CaMgSi2O6 (R-3)

This crystal was built from CaMgC2O6 (R-3; itself made from CaCO3 by substitution) by replacing C by Si.

We optimised the atoms and lattice with plane-wave PBEsol in Quantum ESPRESSO, keeping the symmetry. We then ran the hybrid HSE06 (VASP) on the result. For comparison we relaxed it with the machine-learned potential MACE-MPA-0.

Computing times, on virtual CPUs of a shared server
Method | k-points | One run
PBEsol (Quantum ESPRESSO) | 6×6×6 | 3.6 min on 1 CPU
revTPSS (VASP) | 6×6×6 | not given
HSE06 (VASP) | 3×3×3 | not given
MACE-MPA-0 | n/a | under 1 s on 1 CPU
One run is the wall time to compute the 10-atom cell from scratch, at fixed geometry with those k-points, plus any analysis of its bands, orbitals and charges, which differs between methods.

An atom moved by 1.2 Å as the cell relaxed, so its bonds may not be those that it was built with.

Property | Method and value
Band gap (eV) | PBEsol gives 5.28, HSE06 gives 7.03
Formation energy (eV/atom) | PBEsol gives −2.895, MACE-MPA-0 gives −2.919
Volume per atom (Å³) | PBEsol gives 11.18, MACE-MPA-0 gives 11.53
Bulk modulus (GPa) | MACE-MPA-0 gives 126
Harmonic-mean electron mass (m_e) | PBEsol gives 0.539

In PBEsol the gap is nearly direct; the valence edge is mainly O p.

A sample of this composition has been made, with a cell that fits C2/c (Su et al., 2021).

At 0 K, MACE-MPA-0 finds no imaginary vibration in a supercell of 80 atoms.

The crystal is trigonal (R-3). Its primitive cell in extended XYZ format, in Å:
10
Lattice="-4.8086 0 0 -2.4043 4.1644 0 2.4043 -1.3881 -5.5813" pbc="T T T"
Si -4.809 2.776 -2.674
Si 0 0 -2.907
O -4.182 1.365 -1.808
O -1.495 -0.139 -1.808
O -3.273 -0.163 -3.773
O -0.627 1.412 -3.773
O -3.313 2.916 -3.773
O -1.536 2.939 -1.808
Mg -2.404 1.388 -2.791
Ca 0 0 0

Ca has 6 O at 2.35 and 2 Si at 2.91 Å; Mg has 6 O at 2.03 Å.